Relaxed structures: PbTe

In PbTe, a fraction x of the Pb atoms was replaced by Hg. Every composition used one cell of 8 atoms with 4 of these sites, and the atoms and the lattice relaxed.

PbTe (Fm-3m), relaxed in MS2 (VASP):
{"group": "Fm-3m", "cell": {"a": 6.449}, "sites": [["Pb", "4a", 0, 0, 0], ["Te", "4b", 0, 0, 0.5]]}

PbTe (Fm-3m), relaxed in SCAN+rVV10 (VASP):
{"group": "Fm-3m", "cell": {"a": 6.469}, "sites": [["Pb", "4a", 0, 0, 0], ["Te", "4b", 0, 0, 0.5]]}

HgPb3Te4 (Pm-3m), unstable to distortion according to a learned potential, relaxed in PBEsol (VASP):
{"group": "Pm-3m", "cell": {"a": 6.345}, "sites": [["Hg", "1a", 0, 0, 0], ["Pb", "3c", 0, 0.5, 0.5], ["Te", "1b", 0.5, 0.5, 0.5], ["Te", "3d", 0, 0, 0.5]]}

HgPb3Te4 (Pm-3m), unstable to distortion according to a learned potential, relaxed in MS2 (VASP):
{"group": "Pm-3m", "cell": {"a": 6.343}, "sites": [["Hg", "1a", 0, 0, 0], ["Pb", "3c", 0, 0.5, 0.5], ["Te", "1b", 0.5, 0.5, 0.5], ["Te", "3d", 0, 0, 0.5]]}

HgPb3Te4 (Pm-3m), unstable to distortion according to a learned potential, relaxed in LDA (SIESTA):
{"group": "Pm-3m", "cell": {"a": 6.283}, "sites": [["Hg", "1a", 0, 0, 0], ["Pb", "3c", 0, 0.5, 0.5], ["Te", "1b", 0.5, 0.5, 0.5], ["Te", "3d", 0, 0, 0.5]]}

HgPbTe2 (P4/mmm), relaxed in r2SCAN (VASP):
{"group": "P4/mmm", "cell": {"a": 4.475, "c": 6.347}, "sites": [["Hg", "1a", 0, 0, 0], ["Pb", "1d", 0.5, 0.5, 0.5], ["Te", "1b", 0, 0, 0.5], ["Te", "1c", 0.5, 0.5, 0]]}

HgPbTe2 (P4/mmm), relaxed in LDA (Quantum ESPRESSO):
{"group": "P4/mmm", "cell": {"a": 4.36, "c": 6.184}, "sites": [["Hg", "1a", 0, 0, 0], ["Pb", "1d", 0.5, 0.5, 0.5], ["Te", "1b", 0, 0, 0.5], ["Te", "1c", 0.5, 0.5, 0]]}

HgPbTe2 (P4/mmm), relaxed in MS2 (VASP):
{"group": "P4/mmm", "cell": {"a": 4.403, "c": 6.257}, "sites": [["Hg", "1a", 0, 0, 0], ["Pb", "1d", 0.5, 0.5, 0.5], ["Te", "1b", 0, 0, 0.5], ["Te", "1c", 0.5, 0.5, 0]]}

HgPbTe2 (P4/mmm), relaxed in SCAN+rVV10 (VASP):
{"group": "P4/mmm", "cell": {"a": 4.407, "c": 6.285}, "sites": [["Hg", "1a", 0, 0, 0], ["Pb", "1d", 0.5, 0.5, 0.5], ["Te", "1b", 0, 0, 0.5], ["Te", "1c", 0.5, 0.5, 0]]}

Hg3PbTe4 (Pm-3m), unstable to distortion according to a learned potential, relaxed in PBEsol (VASP):
{"group": "Pm-3m", "cell": {"a": 6.126}, "sites": [["Hg", "3d", 0, 0, 0.5], ["Pb", "1b", 0.5, 0.5, 0.5], ["Te", "1a", 0, 0, 0], ["Te", "3c", 0, 0.5, 0.5]]}

Hg3PbTe4 (Pm-3m), unstable to distortion according to a learned potential, relaxed in MS2 (VASP):
{"group": "Pm-3m", "cell": {"a": 6.113}, "sites": [["Hg", "3d", 0, 0, 0.5], ["Pb", "1b", 0.5, 0.5, 0.5], ["Te", "1a", 0, 0, 0], ["Te", "3c", 0, 0.5, 0.5]]}

Hg3PbTe4 (Pm-3m), unstable to distortion according to a learned potential, relaxed in LDA (SIESTA):
{"group": "Pm-3m", "cell": {"a": 6.026}, "sites": [["Hg", "3d", 0, 0, 0.5], ["Pb", "1b", 0.5, 0.5, 0.5], ["Te", "1a", 0, 0, 0], ["Te", "3c", 0, 0.5, 0.5]]}

HgTe (Fm-3m), relaxed in MS2 (VASP):
{"group": "Fm-3m", "cell": {"a": 5.993}, "sites": [["Hg", "4a", 0, 0, 0], ["Te", "4b", 0, 0, 0.5]]}

HgTe (Fm-3m), relaxed in SCAN+rVV10 (VASP):
{"group": "Fm-3m", "cell": {"a": 5.982}, "sites": [["Hg", "4a", 0, 0, 0], ["Te", "4b", 0, 0, 0.5]]}
